Relaxed structures: RhCuAl2

In RhCuAl2, every Rh atom was replaced by Co or Ag. Each began in the structure of RhCuAl2, and the atoms and the lattice relaxed within its symmetry.

AgCuAl2 (Fm-3m), unstable to distortion according to a learned potential, relaxed in PBE (GPAW):
{"group": "Fm-3m", "cell": {"a": 6.246}, "sites": [["Ag", "4b", 0, 0, 0.5], ["Al", "8c", 0.25, 0.25, 0.25], ["Cu", "4a", 0, 0, 0]]}

CoCuAl2 (Fm-3m), held on the lattice of RhCuAl2, spin-polarized, relaxed in PBE (GPAW):
{"group": "Fm-3m", "cell": {"a": 6.014}, "sites": [["Al", "8c", 0.25, 0.25, 0.25], ["Co", "4b", 0, 0, 0.5], ["Cu", "4a", 0, 0, 0]]}
